Relaxed structures: Al3PAs2

One point defect at a time was put into strained Al3PAs2: P-on-Al antisite (next to 3 As and 1 P); P-on-Al antisite (next to 1 As and 3 P); P vacancy. The perfect cell has 24 atoms. Its lattice was held, and the atoms relaxed.

Al3PAs2 (P3m1), under +1.2% of biaxial strain in the (0001) plane ({111} on the underlying cubic axes), relaxed in PBEsol (Quantum ESPRESSO):
{"group": "P3m1", "cell": {"a": 4.015, "c": 9.648}, "sites": [["Al", "1a", 0, 0, 0.9943], ["Al", "1b", "1/3", "2/3", 0.6742], ["Al", "1c", "2/3", "1/3", 0.3343], ["As", "1b", "1/3", "2/3", 0.4193], ["As", "1c", "2/3", "1/3", 0.0795], ["P", "1a", 0, 0, 0.7485]]}

A neutral P-on-Al antisite (next to 3 As and 1 P) in Al3PAs2 (P3m1), under +1.2% of biaxial strain in the (0001) plane ({111} on the underlying cubic axes), 24-atom cell, relaxed in PBEsol (Quantum ESPRESSO):
{"group": "P3m1", "cell": {"a": 8.029, "c": 9.648}, "sites": [["Al", "1b", "1/3", "2/3", 0.6613], ["Al", "1c", "2/3", "1/3", 0.3264], ["Al", "3d", 0.0044, 0.5022, 0.0092], ["Al", "3d", 0.1667, 0.3335, 0.3231], ["Al", "3d", 0.3331, 0.1666, 0.667], ["As", "1b", "1/3", "2/3", 0.9173], ["As", "1c", "2/3", "1/3", 0.582], ["As", "3d", 0.1654, 0.3307, 0.5791], ["As", "3d", 0.3411, 0.1706, 0.9241], ["P", "1a", 0, 0, 0.0034], ["P", "1a", 0, 0, 0.242], ["P", "3d", 0.0001, 0.5001, 0.2534]]}

A neutral P-on-Al antisite (next to 1 As and 3 P) in Al3PAs2 (P3m1), under +1.2% of biaxial strain in the (0001) plane ({111} on the underlying cubic axes), 24-atom cell, relaxed in PBEsol (Quantum ESPRESSO):
{"group": "P3m1", "cell": {"a": 8.029, "c": 9.648}, "sites": [["Al", "1b", "1/3", "2/3", 0.0033], ["Al", "1c", "2/3", "1/3", 0.6683], ["Al", "3d", 0.0012, 0.5006, 0.3267], ["Al", "3d", 0.1676, 0.3352, 0.6633], ["Al", "3d", 0.3328, 0.1664, 0.0083], ["As", "1a", 0, 0, 0.5723], ["As", "1c", "2/3", "1/3", 0.9237], ["As", "3d", 0.1655, 0.3309, 0.9193], ["As", "3d", 0.5006, 0.0011, 0.581], ["P", "1a", 0, 0, 0.3201], ["P", "1b", "1/3", "2/3", 0.2501], ["P", "3d", 0.3378, 0.1689, 0.2555]]}

A neutral P vacancy in Al3PAs2 (P3m1), under +1.2% of biaxial strain in the (0001) plane ({111} on the underlying cubic axes), 24-atom cell, spin-polarized, relaxed in PBEsol (Quantum ESPRESSO):
{"group": "P3m1", "cell": {"a": 8.029, "c": 9.648}, "sites": [["Al", "1a", 0, 0, 0.3307], ["Al", "1b", "1/3", "2/3", 0.0603], ["Al", "1c", "2/3", "1/3", 0.656], ["Al", "3d", 0.1696, 0.3392, 0.6703], ["Al", "3d", 0.33, 0.165, 0.0002], ["Al", "3d", 0.5008, 0.0016, 0.3142], ["As", "1a", 0, 0, 0.5904], ["As", "1c", "2/3", "1/3", 0.9147], ["As", "3d", 0.0048, 0.5024, 0.572], ["As", "3d", 0.174, 0.3481, 0.9283], ["P", "3d", 0.3304, 0.1652, 0.2471]]}
